Crystal record: SrCa2As2 (P-3m1)

The starting structure is a calculated one from the Alexandria database (agm005920097).

The geometry is from r2SCAN (our DFT code, 500 eV cutoff) under symmetry constraints. Single-point runs followed with the hybrid HSE06 (VASP). Values from PBEsol (Quantum ESPRESSO) and the machine-learned potential PET-OMat-S follow a separate relaxation.

Computing times, on virtual CPUs of a shared AMD EPYC server
Method | k-points | One run
r2SCAN (our DFT code) | 6×6×3 | 20 s on 1 CPU
PBEsol (Quantum ESPRESSO) | 6×6×3 | not given
r2SCAN+D3(BJ)-ATM (our DFT code) | 6×6×3 | 18 s on 1 CPU
mBEEF (VASP) | 6×6×3 | not given
HSE06 (VASP) | 3×3×2 | not given
r2SCANh (VASP) | 3×3×2 | not given
PET-OMat-S | n/a | under 1 s on 1 CPU
One run is the wall time to compute the 5-atom cell from scratch, at fixed geometry with those k-points, plus any analysis of its bands, orbitals and charges, which differs between methods.

The crystal is trigonal (P-3m1). Its primitive cell in POSCAR format:
SrCa2As2
1.0
-2.4054 4.1662 0
-2.4054 -4.1662 0
0 0 7.6347
Ca As Sr
2 2 1
Direct
0.3333 0.6667 0.3537
0.6667 0.3333 0.6463
0.3333 0.6667 0.7564
0.6667 0.3333 0.2436
0 0 0

Property | Method and value
Band gap (eV) | r2SCAN gives 1.91, HSE06 gives 2.20, PBEsol gives 1.43
Formation energy (eV/atom) | r2SCAN gives −1.407, PBEsol gives −1.177, PET-OMat-S gives −1.167
Volume per atom (Å³) | r2SCAN gives 30.60, PBEsol gives 29.66, PET-OMat-S gives 31.07
Mean static permittivity | r2SCAN gives 13.1, PBEsol gives 14.6
Bulk modulus (GPa) | PBEsol gives 40, PET-OMat-S gives 36
Harmonic-mean electron mass (m_e) | r2SCAN gives 0.713, PBEsol gives 0.660
Harmonic-mean hole mass (m_e) | r2SCAN gives 0.61, PBEsol gives 0.49
Mean electronic permittivity | r2SCAN gives 6.43, PBEsol gives 7.50
Shear modulus (GPa) | PBEsol gives 22, PET-OMat-S gives 21
Debye temperature from elasticity (K) | PBEsol gives 264, PET-OMat-S gives 259

In r2SCAN the gap is indirect; the valence edge is mainly As p; the conduction edge is mainly Sr d, Ca d and Ca p.

At 0 K, r2SCAN finds no imaginary vibration at the zone centre.